CaPtGa6 (P4/mmm)

This crystal was modelled from CaAuGa6 (P4/mmm) by replacing Au by Pt.

We optimised the atoms and lattice with plane-wave PBEsol in our DFT code, keeping the symmetry. For comparison we relaxed it with the machine-learned potential MACE-MPA-0.

Computing times, on virtual CPUs of a shared Intel Xeon server
Method | k-points | One run
PBEsol (our DFT code) | 8×8×5 | 57 s on 1 CPU
r2SCAN (our DFT code) | 8×8×5 | 88 s on 1 CPU
MS1 (VASP) | 8×8×5 | not given
HSE06 (our DFT code) | 7×7×4 | 96 s on 4 CPUs
MACE-MPA-0 | n/a | under 1 s on 1 CPU
One run is the wall time to compute the 8-atom cell from scratch, at fixed geometry with those k-points, plus any analysis of its bands, orbitals and charges, which differs between methods.

The resistivity is only the part that phonons cause in a perfect, ordered crystal, by the Boltzmann equation with harmonic phonons and no thermal expansion. In tests, half of 74 compounds measured 1.1 to 2 times r2SCAN's value, or 1.2 to 2.1 times PBEsol's, in part from their defects. A quarter measured more, carbides often several times as much, and a few about a third less than was computed. Spin-orbit coupling is left out, and can matter with Pt: in tests with Ta, W, Re, Ir and Pt, leaving it out put the resistivity 4 to 36% low. The mean over directions is the inverse of the mean conductivity, and is near a polycrystal's value.

data_CaPtGa6
_symmetry_space_group_name_H-M 'P4/mmm'
_symmetry_Int_Tables_number 123
_cell_length_a 4.263
_cell_length_b 4.263
_cell_length_c 8.201
_cell_angle_alpha 90
_cell_angle_beta 90
_cell_angle_gamma 90
loop_
_atom_site_label
_atom_site_fract_x
_atom_site_fract_y
_atom_site_fract_z
Ca1 0 0 0
Ga1 0.5 0.5 0.1469
Ga2 0 0.5 0.327
Pt1 0 0 0.5

Property | Method and value
Formation energy (eV/atom) | PBEsol gives −0.485, MACE-MPA-0 gives −0.475
Volume per atom (Å³) | PBEsol gives 18.63, MACE-MPA-0 gives 19.70
Resistivity from phonons at 300 K (mean over directions), in μΩ cm | PBEsol gives 18.9
Bulk modulus (GPa) | PBEsol gives 78, MACE-MPA-0 gives 63

It has no band gap in PBEsol. It has none in HSE06 either.

At 0 K, PBEsol finds no imaginary vibration in a supercell of 144 atoms.